TaNbSe8I (I422)

TaNbSe8I was derived from Ta2Se8I (I422) by replacing 50% of the Ta by Nb in an ordered pattern.

Structure relaxed by PBEsol in the program VASP. Relaxed separately: the machine-learned potential MACE-MPA-0.

Computing times, on virtual CPUs of a shared server
Method | k-points | One run
PBEsol (VASP) | 3×3×3 | not given
r2SCAN (GPAW) | 3×3×3 | 9.4 min on 6 CPUs
HSE06 (VASP) | 2×2×2 | not given
MACE-MPA-0 | n/a | under 1 s on 1 CPU
One run is the wall time to compute the 22-atom cell from scratch, at fixed geometry with those k-points, plus any analysis of its bands, orbitals and charges, which differs between methods.

The formation energy's elemental references include the I2 molecule.

Method | Formation energy (eV/atom) | Volume per atom (Å³)
PBEsol | −0.586 | 25.81
MACE-MPA-0 | −0.586 | 28.74

It has no band gap in PBEsol.

At 0 K, MACE-MPA-0 finds almost no stiffness against one strain.

data_TaNbSe8I
_symmetry_space_group_name_H-M 'I422'
_symmetry_Int_Tables_number 97
_cell_length_a 9.435
_cell_length_b 9.435
_cell_length_c 12.755
_cell_angle_alpha 90
_cell_angle_beta 90
_cell_angle_gamma 90
loop_
_atom_site_label
_atom_site_fract_x
_atom_site_fract_y
_atom_site_fract_z
Se1 0.048 0.2832 0.3702
Se2 0.3102 0.122 0.1201
I1 0 0 0.1542
Nb1 0 0.5 0.25
Ta1 0 0.5 0